Relaxed structures: Cd2SSe

One point defect at a time was put into Cd2SSe: Se-on-S antisite (site 1 of 2); S-on-Se antisite (site 2 of 2); Cd vacancy (next to 4 S). The perfect cell has 32 atoms. Its lattice was held, and the atoms relaxed.

A neutral Se-on-S antisite (site 1 of 2) in Cd2SSe (P3m1), 32-atom cell, relaxed in PBEsol (VASP):
{"group": "P3m1", "cell": {"a": 8.433, "c": 13.761}, "sites": [["Cd", "1a", 0, 0, 0.4994], ["Cd", "1a", 0, 0, 0.9933], ["Cd", "1c", "2/3", "1/3", 0.2392], ["Cd", "1c", "2/3", "1/3", 0.7627], ["Cd", "3d", 0.001, 0.5005, 0.9995], ["Cd", "3d", 0.1669, 0.3338, 0.7591], ["Cd", "3d", 0.1712, 0.3424, 0.2421], ["Cd", "3d", 0.5008, 0.0016, 0.5013], ["S", "1c", "2/3", "1/3", 0.9459], ["S", "3d", 0.1676, 0.3351, 0.9424], ["S", "3d", 0.5003, 0.0005, 0.1836], ["Se", "1a", 0, 0, 0.1838], ["Se", "1a", 0, 0, 0.6909], ["Se", "1c", "2/3", "1/3", 0.431], ["Se", "3d", 0.1675, 0.3349, 0.4334], ["Se", "3d", 0.5008, 0.0017, 0.692]]}

A neutral S-on-Se antisite (site 2 of 2) in Cd2SSe (P3m1), 32-atom cell, relaxed in PBEsol (VASP):
{"group": "P3m1", "cell": {"a": 8.433, "c": 13.761}, "sites": [["Cd", "1a", 0, 0, 0.0003], ["Cd", "1a", 0, 0, 0.5088], ["Cd", "1c", "2/3", "1/3", 0.238], ["Cd", "1c", "2/3", "1/3", 0.7605], ["Cd", "3d", 0.0012, 0.5006, 0.9989], ["Cd", "3d", 0.1626, 0.3252, 0.7579], ["Cd", "3d", 0.1664, 0.3328, 0.2409], ["Cd", "3d", 0.5002, 0.0003, 0.5], ["S", "1a", 0, 0, 0.1844], ["S", "1a", 0, 0, 0.6936], ["S", "1c", "2/3", "1/3", 0.9445], ["S", "3d", 0.0012, 0.5006, 0.1837], ["S", "3d", 0.1661, 0.3321, 0.9423], ["Se", "1c", "2/3", "1/3", 0.4303], ["Se", "3d", 0.0007, 0.5003, 0.6917], ["Se", "3d", 0.1651, 0.3301, 0.4334]]}

A neutral Cd vacancy (next to 4 S) in Cd2SSe (P3m1), 32-atom cell, spin-polarized, relaxed in PBEsol (VASP):
{"group": "P3m1", "cell": {"a": 8.433, "c": 13.761}, "sites": [["Cd", "1a", 0, 0, 0.5011], ["Cd", "1c", "2/3", "1/3", 0.2337], ["Cd", "1c", "2/3", "1/3", 0.7648], ["Cd", "3d", 0.0082, 0.5041, 0.9977], ["Cd", "3d", 0.1611, 0.3222, 0.2335], ["Cd", "3d", 0.1665, 0.333, 0.7691], ["Cd", "3d", 0.5001, 0.0001, 0.5004], ["S", "1a", 0, 0, 0.1734], ["S", "1c", "2/3", "1/3", 0.9472], ["S", "3d", 0.0017, 0.5008, 0.1843], ["S", "3d", 0.1646, 0.3293, 0.9479], ["Se", "1a", 0, 0, 0.6923], ["Se", "1c", "2/3", "1/3", 0.4296], ["Se", "3d", 0.0012, 0.5006, 0.6922], ["Se", "3d", 0.1665, 0.3329, 0.4298]]}
